Monoclinic Y2In3BAs6 from first principles

This crystal was built from Sc2Al3BN6 (Cm; itself made from AlN by substitution) by replacing Al by In, then replacing Sc by Y, then replacing N by As.

PBE: plane-wave DFT (Quantum ESPRESSO), gave the structure
PET-OMat-S: machine-learned potential, relaxed for itself

Computing times, on virtual CPUs of a shared server
Method | k-points | One run
PBE (Quantum ESPRESSO) | 7×7×3 | 5.5 min on 8 CPUs
PET-OMat-S | n/a | under 1 s on 1 CPU
One run is the wall time to compute the 12-atom cell from scratch, at fixed geometry with those k-points, plus any analysis of its bands, orbitals and charges, which differs between methods.

A machine-learned potential finds that this structure, once disturbed, distorts and gains at least 45 meV per atom.

The crystal is monoclinic (Cm). Its primitive cell in extended XYZ format, in Å:
12
Lattice="0 -4.2401 0 -7.537 2.12 -0.4534 1.8844 0 -9.9642" pbc="T T T"
B -1.437 -2.12 -9.628
As -2.589 0 -4.293
As -6.235 -2.12 -3.958
As -5.461 -2.12 -7.883
As -1.531 -2.12 -7.555
As -1.413 -2.12 -0.594
As -4.308 0 -0.292
In -4.938 0 -2.882
In -4.933 0 -9.303
In -1.025 0 -2.117
Y -3.747 -2.12 -5.693
Y -0.368 0 -6.135

Y has 5 As at 2.77 to 3.12 Å; In has 4 As at 2.61 to 2.74 Å; B has 4 As at 2.07 to 2.42 Å.

Method | Formation energy (eV/atom) | Volume per atom (Å³)
PBE | −0.322 | 26.84
PET-OMat-S | −0.328 | 26.80

It has no band gap in PBE.

At 0 K, PET-OMat-S finds it unstable, with imaginary vibration at the zone centre (down to 88i cm⁻¹).